Relaxed structures: Cd3Hg2Se5

Films of Cd3Hg2Se5 with (100) faces were cut to different thicknesses. Each has the bulk's composition, and bare surfaces. Indices refer to the conventional cell of the ordered crystal (I-4m2). On the cubic axes of the simpler crystal in which Cd and Hg aren't told apart, (100) is of the type {110}. The in-plane lattice was held at the bulk's, and all atoms relaxed.

Cd3Hg2Se5 (I-4m2), relaxed in PBEsol (Quantum ESPRESSO):
{"group": "I-4m2", "cell": {"a": 4.336, "c": 30.361}, "sites": [["Cd", "2b", 0, 0, 0.5], ["Cd", "4e", 0, 0, 0.2996], ["Hg", "4e", 0, 0, 0.1002], ["Se", "2d", 0, 0.5, 0.75], ["Se", "4f", 0, 0.5, 0.1508], ["Se", "4f", 0, 0.5, 0.5496]]}

The (100) surface of Cd3Hg2Se5 (I-4m2), 4.3 Å film, relaxed in PBEsol (Quantum ESPRESSO):
20
Lattice="4.3359 0 0 0 30.3631 0 0 0 15.1685" pbc="T T F"
Se 0 19.971 6.216
Se 0 1.746 6.307
Se 0 7.789 6.313
Se 0 13.895 6.255
Se 0 26.025 6.281
Cd 2.168 14.961 7.209
Cd 2.168 21.025 7.188
Hg 2.168 27.115 7.249
Hg 2.168 2.835 7.278
Cd 2.168 8.863 7.252
Hg 0 11.933 7.92
Hg 0 18.016 7.891
Cd 0 24.045 7.917
Cd 0 5.844 7.98
Cd 0 30.143 7.959
Se 2.168 10.843 8.888
Se 2.168 16.928 8.861
Se 2.168 22.971 8.855
Se 2.168 29.076 8.913
Se 2.168 4.79 8.953

The (100) surface of Cd3Hg2Se5 (I-4m2), 6.5 Å film, relaxed in PBEsol (Quantum ESPRESSO):
30
Lattice="4.3359 0 0 0 30.3631 0 0 0 17.337" pbc="T T F"
Se 0 13.713 6.295
Se 0 19.707 6.292
Se 0 1.527 6.356
Se 0 7.667 6.354
Se 0 25.743 6.355
Cd 2.168 14.962 6.928
Cd 2.168 20.954 6.925
Hg 2.168 2.788 6.997
Cd 2.168 8.928 6.963
Hg 2.168 27.003 6.995
Cd 0 0.241 8.668
Se 2.168 4.814 8.668
Cd 0 6.389 8.668
Se 2.168 10.899 8.668
Hg 0 12.533 8.668
Se 2.168 16.9 8.668
Hg 0 18.532 8.668
Se 2.168 22.892 8.668
Cd 0 24.46 8.668
Se 2.168 29.028 8.668
Hg 2.168 2.788 10.34
Hg 2.168 27.003 10.342
Cd 2.168 8.928 10.374
Cd 2.168 14.962 10.409
Cd 2.168 20.954 10.412
Se 0 1.527 10.981
Se 0 7.667 10.983
Se 0 13.713 11.042
Se 0 19.707 11.045
Se 0 25.743 10.982

The (100) surface of Cd3Hg2Se5 (I-4m2), 8.7 Å film, relaxed in PBEsol (Quantum ESPRESSO):
40
Lattice="4.3359 0 0 0 30.3631 0 0 0 19.5055" pbc="T T F"
Se 0 1.585 6.262
Se 0 7.653 6.282
Se 0 13.753 6.284
Se 0 19.811 6.284
Se 0 25.834 6.301
Hg 2.168 2.748 7.093
Cd 2.168 8.799 7.096
Cd 2.168 14.888 7.142
Cd 2.168 20.955 7.131
Hg 2.168 27.012 7.115
Cd 0 0.101 8.404
Cd 0 6.182 8.43
Hg 0 12.251 8.407
Hg 0 18.317 8.413
Cd 0 24.393 8.474
Se 2.168 4.706 8.799
Se 2.168 10.747 8.805
Se 2.168 22.902 8.825
Se 2.168 28.992 8.793
Se 2.168 16.82 8.853
Se 0 1.638 10.652
Se 0 7.721 10.681
Se 0 13.81 10.712
Se 0 19.888 10.706
Se 0 25.928 10.7
Cd 2.168 9.211 11.032
Hg 2.168 3.135 11.092
Cd 2.168 15.283 11.101
Cd 2.168 21.363 11.075
Hg 2.168 27.433 11.099
Cd 0 5.773 12.374
Hg 0 11.831 12.391
Hg 0 17.93 12.412
Cd 0 23.981 12.41
Cd 0 30.069 12.363
Se 2.168 4.63 13.222
Se 2.168 10.652 13.204
Se 2.168 16.766 13.243
Se 2.168 22.835 13.223
Se 2.168 28.935 13.222
